Computed properties of Eu3SnSeTe3 (R3m)

Eu3SnSeTe3 was derived from Pb3SnSeTe3 (R3m; itself made from PbTe by substitution) by replacing Pb by Eu.

Method
PBEsol: plane-wave DFT (our DFT code), gave the structure
MACE-MPA-0: machine-learned potential, relaxed for itself
r2SCAN: meta-GGA DFT (our DFT code), relaxed for itself

Computing times, on virtual CPUs of a shared AMD EPYC server
Method | k-points | One run
PBEsol (our DFT code) | 10×10×10 | 2.8 min on 4 CPUs
r2SCAN (our DFT code) | 10×10×10 | 3.5 min on 8 CPUs
mTASK (VASP) | 10×10×10 | not given
HISS (our DFT code) | 5×5×5 | 3.6 min on 12 CPUs
HSE06 (our DFT code) | 5×5×5 | 3.9 min on 12 CPUs
MACE-MPA-0 | n/a | under 1 s on 1 CPU
One run is the wall time to compute the 8-atom cell from scratch, at fixed geometry with those k-points, plus any analysis of its bands, orbitals and charges, which differs between methods.

PBEsol: Without U the 4f levels lie too near the Fermi level. r2SCAN: Without U the 4f levels lie too near the Fermi level. Bulk Eu3SnSeTe3 was computed with parallel spins. At its relaxed geometry under PBEsol, the lower of two antiparallel starts ends within 15 meV per magnetic atom, so the true order is left open.

Structure
The crystal is trigonal (R3m). Its primitive cell in extended XYZ format, in Å:
8
Lattice="-4.4454 0 0 2.2227 -3.8498 0 2.2227 1.2833 14.585" pbc="T T T"
Se 0 -2.567 3.613
Sn 0 0 5.298
Te 0 0 0.113
Te 0 0 10.942
Te -2.223 -1.283 7.147
Eu 2.223 -1.283 12.829
Eu 0 -2.567 9.082
Eu -2.223 -1.283 2.022

Stability
At 0 K, MACE-MPA-0 finds no imaginary vibration in a supercell of 32 atoms.

Properties
Formation energy (eV/atom): PBEsol gives −1.388, MACE-MPA-0 gives −1.393, r2SCAN gives −1.592
Spin moment per atom (μB): PBEsol gives 2.62, r2SCAN gives 2.62
Volume per atom (Å³): PBEsol gives 31.20, MACE-MPA-0 gives 33.38, r2SCAN gives 33.34
Bulk modulus (GPa): MACE-MPA-0 gives 39

It has no band gap in PBEsol, and the states at the Fermi level are mainly Eu f.